Relaxed structures: Pb2MgSSe2

A uniaxial stress strained Pb2MgSSe2 along [100]. Positive strain is tensile. Indices refer to the conventional cell of the ordered crystal (Imm2). The atoms and the rest of the lattice relaxed, so that the only stress is the imposed one.

Pb2MgSSe2 (Imm2), relaxed in LDA (GPAW):
{"group": "Imm2", "cell": {"a": 4.028, "b": 5.833, "c": 12.302}, "sites": [["Mg", "2a", 0, 0, 0.6749], ["Pb", "2a", 0, 0, 0.3357], ["Pb", "2a", 0, 0, 0.9918], ["S", "2b", 0, 0.5, 0.3101], ["Se", "2b", 0, 0.5, 0.0232], ["Se", "2b", 0, 0.5, 0.6645]]}

Pb2MgSSe2 (Imm2), relaxed in TM (VASP):
{"group": "Imm2", "cell": {"a": 4.055, "b": 5.911, "c": 12.546}, "sites": [["Mg", "2a", 0, 0, 0.6748], ["Pb", "2a", 0, 0, 0.3361], ["Pb", "2a", 0, 0, 0.9914], ["S", "2b", 0, 0.5, 0.308], ["Se", "2b", 0, 0.5, 0.0252], ["Se", "2b", 0, 0.5, 0.6646]]}

Pb2MgSSe2 (Imm2), relaxed in optB88-vdW (SIESTA):
{"group": "Imm2", "cell": {"a": 4.147, "b": 6.005, "c": 12.693}, "sites": [["Mg", "2a", 0, 0, 0.6745], ["Pb", "2a", 0, 0, 0.3357], ["Pb", "2a", 0, 0, 0.9912], ["S", "2b", 0, 0.5, 0.3092], ["Se", "2b", 0, 0.5, 0.0245], ["Se", "2b", 0, 0.5, 0.6648]]}

Pb2MgSSe2 (Imm2), -0.75% uniaxial strain along [100], relaxed in r2SCAN (our DFT code):
{"group": "Imm2", "cell": {"a": 4.061, "b": 5.961, "c": 12.655}, "sites": [["Mg", "2a", 0, 0, 0.6748], ["Pb", "2a", 0, 0, 0.3349], ["Pb", "2a", 0, 0, 0.9935], ["S", "2b", 0, 0.5, 0.3084], ["Se", "2b", 0, 0.5, 0.0237], ["Se", "2b", 0, 0.5, 0.6648]]}

Pb2MgSSe2 (Imm2), -0.75% uniaxial strain along [100], relaxed in PBEsol (our DFT code):
{"group": "Imm2", "cell": {"a": 4.039, "b": 5.898, "c": 12.49}, "sites": [["Mg", "2a", 0, 0, 0.675], ["Pb", "2a", 0, 0, 0.3355], ["Pb", "2a", 0, 0, 0.9919], ["S", "2b", 0, 0.5, 0.3099], ["Se", "2b", 0, 0.5, 0.0232], ["Se", "2b", 0, 0.5, 0.6645]]}

Pb2MgSSe2 (Imm2), -0.75% uniaxial strain along [100], relaxed in LDA (GPAW):
{"group": "Imm2", "cell": {"a": 3.998, "b": 5.835, "c": 12.352}, "sites": [["Mg", "2a", 0, 0, 0.6749], ["Pb", "2a", 0, 0, 0.3356], ["Pb", "2a", 0, 0, 0.9918], ["S", "2b", 0, 0.5, 0.31], ["Se", "2b", 0, 0.5, 0.0233], ["Se", "2b", 0, 0.5, 0.6645]]}

Pb2MgSSe2 (Imm2), -0.75% uniaxial strain along [100], relaxed in TM (VASP):
{"group": "Imm2", "cell": {"a": 4.024, "b": 5.914, "c": 12.597}, "sites": [["Mg", "2a", 0, 0, 0.6747], ["Pb", "2a", 0, 0, 0.336], ["Pb", "2a", 0, 0, 0.9914], ["S", "2b", 0, 0.5, 0.3078], ["Se", "2b", 0, 0.5, 0.0253], ["Se", "2b", 0, 0.5, 0.6646]]}

Pb2MgSSe2 (Imm2), -0.75% uniaxial strain along [100], relaxed in optB88-vdW (SIESTA):
{"group": "Imm2", "cell": {"a": 4.115, "b": 6.008, "c": 12.739}, "sites": [["Mg", "2a", 0, 0, 0.6744], ["Pb", "2a", 0, 0, 0.3357], ["Pb", "2a", 0, 0, 0.9912], ["S", "2b", 0, 0.5, 0.3091], ["Se", "2b", 0, 0.5, 0.0247], ["Se", "2b", 0, 0.5, 0.6648]]}

Pb2MgSSe2 (Imm2), +0.75% uniaxial strain along [100], relaxed in r2SCAN (our DFT code):
{"group": "Imm2", "cell": {"a": 4.122, "b": 5.953, "c": 12.565}, "sites": [["Mg", "2a", 0, 0, 0.6748], ["Pb", "2a", 0, 0, 0.335], ["Pb", "2a", 0, 0, 0.9934], ["S", "2b", 0, 0.5, 0.3087], ["Se", "2b", 0, 0.5, 0.0234], ["Se", "2b", 0, 0.5, 0.6648]]}

Pb2MgSSe2 (Imm2), +0.75% uniaxial strain along [100], relaxed in PBEsol (our DFT code):
{"group": "Imm2", "cell": {"a": 4.1, "b": 5.891, "c": 12.393}, "sites": [["Mg", "2a", 0, 0, 0.675], ["Pb", "2a", 0, 0, 0.3355], ["Pb", "2a", 0, 0, 0.9919], ["S", "2b", 0, 0.5, 0.3101], ["Se", "2b", 0, 0.5, 0.023], ["Se", "2b", 0, 0.5, 0.6645]]}

Pb2MgSSe2 (Imm2), +0.75% uniaxial strain along [100], relaxed in LDA (GPAW):
{"group": "Imm2", "cell": {"a": 4.059, "b": 5.83, "c": 12.254}, "sites": [["Mg", "2a", 0, 0, 0.6749], ["Pb", "2a", 0, 0, 0.3357], ["Pb", "2a", 0, 0, 0.9917], ["S", "2b", 0, 0.5, 0.3102], ["Se", "2b", 0, 0.5, 0.0231], ["Se", "2b", 0, 0.5, 0.6645]]}

Pb2MgSSe2 (Imm2), +0.75% uniaxial strain along [100], relaxed in TM (VASP):
{"group": "Imm2", "cell": {"a": 4.085, "b": 5.909, "c": 12.496}, "sites": [["Mg", "2a", 0, 0, 0.6748], ["Pb", "2a", 0, 0, 0.3361], ["Pb", "2a", 0, 0, 0.9913], ["S", "2b", 0, 0.5, 0.3081], ["Se", "2b", 0, 0.5, 0.0251], ["Se", "2b", 0, 0.5, 0.6646]]}

Pb2MgSSe2 (Imm2), +0.75% uniaxial strain along [100], relaxed in optB88-vdW (SIESTA):
{"group": "Imm2", "cell": {"a": 4.177, "b": 6.001, "c": 12.647}, "sites": [["Mg", "2a", 0, 0, 0.6745], ["Pb", "2a", 0, 0, 0.3358], ["Pb", "2a", 0, 0, 0.9912], ["S", "2b", 0, 0.5, 0.3094], ["Se", "2b", 0, 0.5, 0.0244], ["Se", "2b", 0, 0.5, 0.6648]]}

Pb2MgSSe2 (Imm2), +1.5% uniaxial strain along [100], relaxed in r2SCAN (our DFT code):
{"group": "Imm2", "cell": {"a": 4.153, "b": 5.949, "c": 12.522}, "sites": [["Mg", "2a", 0, 0, 0.6748], ["Pb", "2a", 0, 0, 0.335], ["Pb", "2a", 0, 0, 0.9934], ["S", "2b", 0, 0.5, 0.3088], ["Se", "2b", 0, 0.5, 0.0232], ["Se", "2b", 0, 0.5, 0.6648]]}

Pb2MgSSe2 (Imm2), +1.5% uniaxial strain along [100], relaxed in PBEsol (our DFT code):
{"group": "Imm2", "cell": {"a": 4.13, "b": 5.888, "c": 12.346}, "sites": [["Mg", "2a", 0, 0, 0.675], ["Pb", "2a", 0, 0, 0.3355], ["Pb", "2a", 0, 0, 0.9919], ["S", "2b", 0, 0.5, 0.3103], ["Se", "2b", 0, 0.5, 0.0229], ["Se", "2b", 0, 0.5, 0.6645]]}

Pb2MgSSe2 (Imm2), +1.5% uniaxial strain along [100], relaxed in LDA (GPAW):
{"group": "Imm2", "cell": {"a": 4.089, "b": 5.826, "c": 12.206}, "sites": [["Mg", "2a", 0, 0, 0.6749], ["Pb", "2a", 0, 0, 0.3357], ["Pb", "2a", 0, 0, 0.9917], ["S", "2b", 0, 0.5, 0.3103], ["Se", "2b", 0, 0.5, 0.023], ["Se", "2b", 0, 0.5, 0.6645]]}

Pb2MgSSe2 (Imm2), +1.5% uniaxial strain along [100], relaxed in TM (VASP):
{"group": "Imm2", "cell": {"a": 4.115, "b": 5.906, "c": 12.447}, "sites": [["Mg", "2a", 0, 0, 0.6748], ["Pb", "2a", 0, 0, 0.3361], ["Pb", "2a", 0, 0, 0.9912], ["S", "2b", 0, 0.5, 0.3082], ["Se", "2b", 0, 0.5, 0.025], ["Se", "2b", 0, 0.5, 0.6647]]}

Pb2MgSSe2 (Imm2), +1.5% uniaxial strain along [100], relaxed in optB88-vdW (SIESTA):
{"group": "Imm2", "cell": {"a": 4.209, "b": 5.998, "c": 12.602}, "sites": [["Mg", "2a", 0, 0, 0.6745], ["Pb", "2a", 0, 0, 0.3358], ["Pb", "2a", 0, 0, 0.9911], ["S", "2b", 0, 0.5, 0.3095], ["Se", "2b", 0, 0.5, 0.0243], ["Se", "2b", 0, 0.5, 0.6648]]}

Pb2MgSSe2 (Imm2), +1.5% uniaxial strain along [100], other dimensions held, relaxed in r2SCAN (our DFT code):
{"group": "Imm2", "cell": {"a": 4.153, "b": 5.957, "c": 12.609}, "sites": [["Mg", "2a", 0, 0, 0.675], ["Pb", "2a", 0, 0, 0.3348], ["Pb", "2a", 0, 0, 0.9939], ["S", "2b", 0, 0.5, 0.3085], ["Se", "2b", 0, 0.5, 0.0231], ["Se", "2b", 0, 0.5, 0.6647]]}

Pb2MgSSe2 (Imm2), +1.5% uniaxial strain along [100], other dimensions held, relaxed in PBEsol (our DFT code):
{"group": "Imm2", "cell": {"a": 4.13, "b": 5.895, "c": 12.44}, "sites": [["Mg", "2a", 0, 0, 0.6751], ["Pb", "2a", 0, 0, 0.3353], ["Pb", "2a", 0, 0, 0.9923], ["S", "2b", 0, 0.5, 0.3101], ["Se", "2b", 0, 0.5, 0.0227], ["Se", "2b", 0, 0.5, 0.6645]]}

Pb2MgSSe2 (Imm2), +1.5% uniaxial strain along [100], other dimensions held, relaxed in LDA (GPAW):
{"group": "Imm2", "cell": {"a": 4.089, "b": 5.833, "c": 12.303}, "sites": [["Mg", "2a", 0, 0, 0.675], ["Pb", "2a", 0, 0, 0.3354], ["Pb", "2a", 0, 0, 0.9921], ["S", "2b", 0, 0.5, 0.3102], ["Se", "2b", 0, 0.5, 0.0228], ["Se", "2b", 0, 0.5, 0.6645]]}

Pb2MgSSe2 (Imm2), +1.5% uniaxial strain along [100], other dimensions held, relaxed in TM (VASP):
{"group": "Imm2", "cell": {"a": 4.115, "b": 5.912, "c": 12.545}, "sites": [["Mg", "2a", 0, 0, 0.6748], ["Pb", "2a", 0, 0, 0.3358], ["Pb", "2a", 0, 0, 0.9918], ["S", "2b", 0, 0.5, 0.308], ["Se", "2b", 0, 0.5, 0.0249], ["Se", "2b", 0, 0.5, 0.6647]]}

Pb2MgSSe2 (Imm2), +1.5% uniaxial strain along [100], other dimensions held, relaxed in optB88-vdW (SIESTA):
{"group": "Imm2", "cell": {"a": 4.209, "b": 6.005, "c": 12.692}, "sites": [["Mg", "2a", 0, 0, 0.6746], ["Pb", "2a", 0, 0, 0.3356], ["Pb", "2a", 0, 0, 0.9915], ["S", "2b", 0, 0.5, 0.3094], ["Se", "2b", 0, 0.5, 0.0241], ["Se", "2b", 0, 0.5, 0.6648]]}
